Relaxed structures: BeSn2ZnTe4

Biaxial strain was applied to BeSn2ZnTe4 in the (001) plane. Positive strain is tensile. Indices refer to the conventional cell of the ordered crystal (P-1). On the hexagonal axes of the simpler crystal in which Zn and Be aren't told apart, (001) is of the type {0001}. The atoms and the rest of the lattice relaxed, so that the only stress is the imposed one.

BeSn2ZnTe4 (C2/m), -1% biaxial strain in the (001) plane, relaxed in PBEsol (VASP):
{"group": "P-1", "cell": {"a": 4.059, "b": 7.113, "c": 7.359, "alpha": 99.67, "beta": 105.9, "gamma": 90.03}, "sites": [["Be", "1a", 0, 0, 0], ["Sn", "2i", 0.2463, 0.7484, 0.4936], ["Te", "2i", 0.108, 0.3534, 0.2145], ["Te", "2i", 0.396, 0.117, 0.7923], ["Zn", "1e", 0.5, 0.5, 0]]}

BeSn2ZnTe4 (C2/m), -2% biaxial strain in the (001) plane, relaxed in PBEsol (VASP):
{"group": "P-1", "cell": {"a": 4.018, "b": 7.041, "c": 7.415, "alpha": 99.54, "beta": 105.63, "gamma": 90.03}, "sites": [["Be", "1a", 0, 0, 0], ["Sn", "2i", 0.2463, 0.7489, 0.4935], ["Te", "2i", 0.1085, 0.3544, 0.2156], ["Te", "2i", 0.3968, 0.1178, 0.7943], ["Zn", "1e", 0.5, 0.5, 0]]}

BeSn2ZnTe4 (C2/m), -3% biaxial strain in the (001) plane, relaxed in PBEsol (VASP):
{"group": "P-1", "cell": {"a": 3.977, "b": 6.969, "c": 7.472, "alpha": 99.45, "beta": 105.37, "gamma": 90.03}, "sites": [["Be", "1a", 0, 0, 0], ["Sn", "2i", 0.2464, 0.7497, 0.4933], ["Te", "2i", 0.1091, 0.3556, 0.2171], ["Te", "2i", 0.3978, 0.1187, 0.7967], ["Zn", "1e", 0.5, 0.5, 0]]}

BeSn2ZnTe4 (C2/m), -3% biaxial strain in the (001) plane, other dimensions held, relaxed in PBEsol (VASP):
{"group": "P-1", "cell": {"a": 3.977, "b": 6.97, "c": 7.278, "alpha": 99.51, "beta": 105.71, "gamma": 90.03}, "sites": [["Be", "1a", 0, 0, 0], ["Sn", "2i", 0.2457, 0.7481, 0.4918], ["Te", "2i", 0.1083, 0.354, 0.2154], ["Te", "2i", 0.396, 0.1172, 0.7933], ["Zn", "1e", 0.5, 0.5, 0]]}
